Relaxed structures: HfSnPtSe6

In HfSnPtSe6 at 1 GPa, every Hf atom was replaced by Ti, Zr or Nb. Each began in the structure of HfSnPtSe6, and the atoms and the lattice relaxed at 1 GPa within its symmetry.

HfSnPtSe6 (R3), at 1 GPa, relaxed in r2SCAN+D3(BJ) (VASP):
{"group": "R3", "cell": {"a": 6.444, "c": 18.0}, "sites": [["Hf", "3a", 0, 0, 0.3311], ["Pt", "3a", 0, 0, 0.9997], ["Se", "9b", 0.0073, 0.6906, 0.0843], ["Se", "9b", 0.0198, 0.3503, 0.5824], ["Sn", "3a", 0, 0, 0.6692]]}

TiSnPtSe6 (R3), at 1 GPa, relaxed in r2SCAN+D3(BJ) (VASP):
{"group": "R3", "cell": {"a": 6.381, "c": 17.615}, "sites": [["Pt", "3a", 0, 0, 0.0002], ["Se", "9b", 0.0039, 0.6447, 0.7508], ["Se", "9b", 0.0069, 0.3233, 0.916], ["Sn", "3a", 0, 0, 0.6718], ["Ti", "3a", 0, 0, 0.3276]]}

TiSnPtSe6 (R3), at 1 GPa, relaxed in rev-vdW-DF2 (VASP):
{"group": "R3", "cell": {"a": 6.471, "c": 16.877}, "sites": [["Pt", "3a", 0, 0, 0.0001], ["Se", "9b", 0.0215, 0.341, 0.7545], ["Se", "9b", 0.0274, 0.6914, 0.5789], ["Sn", "3a", 0, 0, 0.3306], ["Ti", "3a", 0, 0, 0.669]]}

ZrSnPtSe6 (R3), at 1 GPa, relaxed in r2SCAN+D3(BJ) (VASP):
{"group": "R3", "cell": {"a": 6.461, "c": 17.991}, "sites": [["Pt", "3a", 0, 0, 0.9996], ["Se", "9b", 0.0057, 0.6916, 0.0849], ["Se", "9b", 0.0237, 0.349, 0.5819], ["Sn", "3a", 0, 0, 0.6704], ["Zr", "3a", 0, 0, 0.3297]]}

ZrSnPtSe6 (R3), at 1 GPa, relaxed in rev-vdW-DF2 (VASP):
{"group": "R3", "cell": {"a": 6.489, "c": 17.757}, "sites": [["Pt", "3a", 0, 0, 0.9995], ["Se", "9b", 0.0121, 0.6954, 0.0873], ["Se", "9b", 0.0233, 0.3482, 0.5795], ["Sn", "3a", 0, 0, 0.6726], ["Zr", "3a", 0, 0, 0.3275]]}

NbSnPtSe6 (R3), at 1 GPa, relaxed in r2SCAN+D3(BJ) (VASP):
{"group": "R3", "cell": {"a": 6.519, "c": 17.27}, "sites": [["Nb", "3a", 0, 0, 0.6554], ["Pt", "3a", 0, 0, 0.0004], ["Se", "9b", 0.0239, 0.679, 0.5825], ["Se", "9b", 0.033, 0.3404, 0.7515], ["Sn", "3a", 0, 0, 0.3424]]}

NbSnPtSe6 (R3), at 1 GPa, relaxed in rev-vdW-DF2 (VASP):
{"group": "R3", "cell": {"a": 6.626, "c": 16.497}, "sites": [["Nb", "3a", 0, 0, 0.6613], ["Pt", "3a", 0, 0, 0.9999], ["Se", "9b", 0.0339, 0.6937, 0.5784], ["Se", "9b", 0.0347, 0.341, 0.7553], ["Sn", "3a", 0, 0, 0.3375]]}
